TiNi4P2 (P42/mnm)

The starting structure is a calculated one, made by putting other elements into a structure from the Materials Project or the Crystallography Open Database and relaxing it with the learned potential PET-OMat.

We optimised the atoms and lattice with plane-wave r2SCAN in our DFT code, keeping the symmetry. We then ran the hybrid HSE06 (our DFT code) on the result. For comparison we relaxed it with PBEsol (our DFT code).

Computing times, on virtual CPUs of a shared AMD EPYC server
Method | k-points | One run
r2SCAN (our DFT code) | 5×5×9 | 42 s on 1 CPU
r2SCAN (VASP) | 5×5×9 | not given
PBEsol (our DFT code) | 5×5×9 | 34 s on 1 CPU
r2SCAN+rVV10 (our DFT code) | 5×5×9 | 32 s on 1 CPU
HSE06 (our DFT code) | 5×5×9 | 50 s on 8 CPUs
HISS (our DFT code) | 5×5×9 | 53 s on 8 CPUs
PBEsol+DMFT (w2dynamics) | 10×6×6 | not given
One run is the wall time to compute the 14-atom cell from scratch, at fixed geometry with those k-points, plus any analysis of its bands, orbitals and charges, which differs between methods. DMFT's k-points and times are for primitive cells, which can have fewer atoms, and one run covers its bands and all the iterations of its loop.

The properties listed below are for a state with no moment on Ni. The formation energy's elemental references include orthorhombic P. HSE06 tends to make a metal's bands too wide and its moments too large, so a GGA is often nearer to measurement. The density of states is a broadened average over interpolated bands, and can be 20% or more from the value at the Fermi level itself.

Property | Method and value
Formation energy (eV/atom) | r2SCAN gives −0.726, PBEsol gives −0.783
Volume per atom (Å³) | r2SCAN gives 11.52, PBEsol gives 11.40
Bulk modulus (GPa) | PBEsol gives 217
Density of states within 0.4 eV of E_F (states/eV per atom) | r2SCAN gives 0.73, HSE06 gives 0.54, PBEsol gives 0.76
Shear modulus (GPa) | PBEsol gives 82
Debye temperature from elasticity (K) | PBEsol gives 502

It has no band gap in r2SCAN, and the states at the Fermi level are mainly Ni d and Ti d. It has none in HSE06 or HISS either. Dynamical mean-field theory (PBEsol+DMFT in w2dynamics; U = 8.5 eV and J = 0.93 eV on Ni d; U = 3.7 eV and J = 0.57 eV on Ti d; a static U of 2 eV on P p) describes the paramagnet at 600 K. Such results depend on U and J, and some true Mott insulators stay metals. The paramagnet is a Fermi liquid. It has a mass enhancement of 1.3 and no large unscreened d moment.

At 0 K, PBEsol finds no imaginary vibration at the zone centre.

The crystal is tetragonal (P42/mnm). Its primitive cell in fractional coordinates:
a, b, c = 6.776, 6.776, 3.513 Å; α, β, γ = 90°, 90°, 90°
P 0.2782 0.2782 0
P 0.7218 0.7218 0
P 0.2218 0.7782 0.5
P 0.7782 0.2218 0.5
Ti 0 0 0
Ti 0.5 0.5 0.5
Ni 0.169 0.5815 0
Ni 0.831 0.4185 0
Ni 0.9185 0.669 0.5
Ni 0.0815 0.331 0.5
Ni 0.669 0.9185 0.5
Ni 0.331 0.0815 0.5
Ni 0.4185 0.831 0
Ni 0.5815 0.169 0